Relaxed structures: Mn3Fe3Ga2

In Mn3Fe3Ga2, every Mn atom was replaced by Cr or Re. Each began in the structure of Mn3Fe3Ga2, and the atoms and the lattice relaxed within its symmetry.

Re3Fe3Ga2 (Pmmm), held on the lattice of Mn3Fe3Ga2, spin-polarized, relaxed in PBEsol (VASP):
{"group": "Pmmm", "cell": {"a": 3.355, "b": 3.696, "c": 7.46}, "sites": [["Fe", "1c", 0, 0, 0.5], ["Fe", "1f", 0.5, 0.5, 0], ["Fe", "1h", 0.5, 0.5, 0.5], ["Ga", "2s", 0.5, 0, 0.2662], ["Re", "1a", 0, 0, 0], ["Re", "2r", 0, 0.5, 0.2549]]}
